Relaxed structures: AsPTe3

Sheets with different numbers of (100) layers were taken from layered AsPTe3, stacked as in the bulk. Indices refer to the conventional cell of the ordered crystal (C2/m). Each sheet stands free in vacuum, and its atoms and in-plane lattice relaxed.

AsPTe3 (C2/m), relaxed in r2SCAN+D3(BJ) (VASP):
{"group": "C2/m", "cell": {"a": 14.538, "b": 3.939, "c": 9.77, "beta": 93.76}, "sites": [["As", "4i", 0.1175, 0.5, 0.4351], ["P", "4i", 0.2083, 0, 0.1413], ["Te", "4i", 0.0369, 0, 0.2793], ["Te", "4i", 0.1339, 0.5, 0.9743], ["Te", "4i", 0.2206, 0, 0.6719]]}

AsPTe3 (C2/m), relaxed in PBE+D3(BJ) (GPAW):
{"group": "C2/m", "cell": {"a": 13.981, "b": 3.94, "c": 9.489, "beta": 95.14}, "sites": [["As", "4i", 0.1137, 0.5, 0.4456], ["P", "4i", 0.204, 0, 0.1424], ["Te", "4i", 0.0303, 0, 0.275], ["Te", "4i", 0.1283, 0.5, 0.9694], ["Te", "4i", 0.217, 0, 0.6671]]}

A sheet of AsPTe3 (C2/m), 1 layer, relaxed in r2SCAN+D3(BJ) (VASP):
10
Lattice="3.9223 0 0 0 10.0037 0 0 0 19.1433" pbc="T T F"
Te 0 2.714 6.574
As 1.961 4.107 7.805
Te 1.961 9.587 7.885
P 0 1.111 9.007
Te 0 6.509 9.033
Te 1.961 2.848 10.11
P 1.961 8.246 10.136
As 0 5.25 11.338
Te 0 9.773 11.259
Te 1.961 6.643 12.57

A sheet of AsPTe3 (C2/m), 1 layer, relaxed in PBE+D3(BJ) (GPAW):
10
Lattice="3.9063 0 0 0 9.7548 0 0 0 19.1433" pbc="T T F"
Te 0 2.661 6.61
As 1.953 4.113 7.839
Te 1.953 9.349 7.865
P 0 1.107 8.975
Te 0 6.337 9.004
Te 1.953 2.787 10.14
P 1.953 8.017 10.169
As 0 5.011 11.304
Te 0 9.53 11.278
Te 1.953 6.463 12.533

A sheet of AsPTe3 (C2/m), 2 layers, relaxed in r2SCAN+D3(BJ) (VASP):
20
Lattice="3.9256 0 0 0 9.8721 0 0 0 26.1319" pbc="T T F"
Te 0 2.571 6.368
As 1.963 3.984 7.562
Te 1.963 9.338 7.759
P 0 1.008 8.849
Te 0 6.306 8.972
Te 1.963 2.789 9.906
P 1.963 8.033 10.043
Te 0 9.599 11.131
As 0 5.037 11.28
Te 1.963 6.475 12.487
Te 1.963 2.121 13.644
As 0 3.558 14.852
Te 0 8.869 15.001
P 1.963 0.563 16.089
Te 1.963 5.806 16.226
Te 0 2.29 17.16
P 0 7.588 17.282
Te 1.963 9.13 18.373
As 1.963 4.612 18.57
Te 0 6.025 19.764

A sheet of AsPTe3 (C2/m), 2 layers, relaxed in PBE+D3(BJ) (GPAW):
20
Lattice="3.9113 0 0 0 9.5802 0 0 0 26.1319" pbc="T T F"
Te 0 2.56 6.513
As 1.956 4.039 7.696
Te 1.956 9.086 7.852
P 0 1.042 8.915
Te 0 6.132 9.082
Te 1.956 2.767 10.041
P 1.956 7.816 10.204
Te 0 9.376 11.262
As 0 4.795 11.391
Te 1.956 6.308 12.587
Te 1.956 2.033 13.545
As 0 3.546 14.741
Te 0 8.545 14.87
P 1.956 0.525 15.928
Te 1.956 5.574 16.091
Te 0 2.209 17.05
P 0 7.3 17.217
Te 1.956 8.836 18.28
As 1.956 4.302 18.436
Te 0 5.781 19.619

A sheet of AsPTe3 (C2/m), 3 layers, relaxed in r2SCAN+D3(BJ) (VASP):
30
Lattice="3.929 0 0 0 9.8452 0 0 0 33.1205" pbc="T T F"
Te 0 2.539 6.232
As 1.964 3.954 7.423
Te 1.964 9.283 7.629
P 0 0.982 8.716
Te 0 6.26 8.848
Te 1.964 2.761 9.769
P 1.964 7.983 9.917
Te 0 9.55 11.001
As 0 4.99 11.158
Te 1.964 6.428 12.365
Te 1.964 2.017 13.485
As 0 3.459 14.67
Te 0 8.76 14.878
P 1.964 0.475 15.965
Te 1.964 5.697 16.111
Te 0 2.239 17.01
P 0 7.46 17.156
Te 1.964 9.021 18.243
As 1.964 4.477 18.451
Te 0 5.919 19.636
Te 0 1.508 20.756
As 1.964 2.945 21.962
Te 1.964 8.231 22.12
P 0 9.798 23.204
Te 0 5.174 23.352
Te 1.964 1.676 24.272
P 1.964 6.954 24.405
Te 0 8.498 25.491
As 0 3.982 25.698
Te 1.964 5.396 26.889

A sheet of AsPTe3 (C2/m), 3 layers, relaxed in PBE+D3(BJ) (GPAW):
30
Lattice="3.915 0 0 0 9.5595 0 0 0 33.1205" pbc="T T F"
Te 0 2.543 6.502
As 1.958 4.021 7.684
Te 1.958 9.05 7.846
P 0 1.026 8.907
Te 0 6.103 9.083
Te 1.958 2.751 10.031
P 1.958 7.781 10.2
Te 0 9.342 11.256
As 0 4.765 11.393
Te 1.958 6.282 12.586
Te 1.958 1.978 13.509
As 0 3.498 14.681
Te 0 8.491 14.861
P 1.958 0.483 15.921
Te 1.958 5.499 16.091
Te 0 2.206 17.03
P 0 7.222 17.2
Te 1.958 8.774 18.259
As 1.958 4.207 18.439
Te 0 5.727 19.611
Te 0 1.423 20.535
As 1.958 2.94 21.728
Te 1.958 7.923 21.864
P 0 9.484 22.92
Te 0 4.954 23.089
Te 1.958 1.602 24.038
P 1.958 6.679 24.214
Te 0 8.215 25.275
As 0 3.684 25.437
Te 1.958 5.163 26.618
